Magnetic moments of Gd2NiIn10 (I4/mmm)

The starting structure is that of Ce2NiGa10 (I4/mmm), with Ce replaced by Gd, and Ga replaced by In.

VASP relaxed the atoms and the lattice in PBE+U, with PBE PAW potentials (Ni_pv, In_d, Gd), a 520 eV cutoff, Gaussian smearing of 0.1 eV, U = 6 eV on Gd f and 6×6×6 k-points along the computed cell's own vectors. The spins are collinear and spin–orbit coupling is left out, so no moment has an orbital part. An atom's moment is the part within a sphere round it, so the atoms' moments needn't add up to the cell's. In a test, a search of spin orders like the one below ended with antiparallel spins for three in four known antiferromagnets, and with parallel ones for seven in eight ferromagnets.

Computing times, on virtual CPUs of a shared Intel Xeon server
Method | k-points | Work | Runs | Total CPU time
PBE+U (VASP) | 6×6×6 | 1 cell of 13 atoms, relaxed | 8 | 57 h
A total includes any relaxation, mostly from another method's geometry, and further runs for band edges, spin states, other properties or references, whose cells and meshes can differ.

A machine-learned potential finds that the relaxed structure, once disturbed, distorts and gains about 64 meV per atom or more. The PBE+U formation energy is against the pure elements, each relaxed by the same method, and has no fitted corrections. In a test on known compounds, such values lay typically 0.05 eV per atom from measured enthalpies, and over 0.18 in one case of ten. It doesn't show whether the crystal is stable against other compounds.

The crystal is tetragonal, I4/mmm (No. 139), with a = 4.639 Å, c = 32.505 Å. These and the sites are of the conventional cell, and the computed one has 13 atoms.

Element | Site | Position | Spin moment in PBE+U (μB)
Ni | 2b | 0, 0, 1/2 | 0.01
In | 4e | 0, 0, 0.1908 | 0.00
In | 4d | 0, 1/2, 1/4 | 0.00
In | 8g | 0, 1/2, 0.0449 | −0.01
In | 4e | 0, 0, 0.1056 | −0.01
Gd | 4e | 0, 0, 0.3806 | 6.99

Property | Method and value
Net spin moment of the 13-atom cell | PBE+U gives 14.79 μB
Formation energy | PBE+U gives −0.116 eV/atom
Volume | PBE+U gives 26.91 Å³ per atom

In PBE+U the state given has parallel spins, and no gap or one of under 0.1 eV. Its spins started with sizes of 1.5 μB on Ni and 7 μB on Gd. The crystal was first relaxed from a start with the spin of Gd opposed to those of the 3d metals, and two other patterns of signs were then tried at that geometry. The first state is the one given. The nearest other had antiparallel spins that cancel, and lay within 1 meV per atom of Gd of it, above or below. So small a difference leaves the true order open. The relaxation kept the symmetry of the atoms and their starting spins. Any distortions of under 0.02 Å were then averaged out.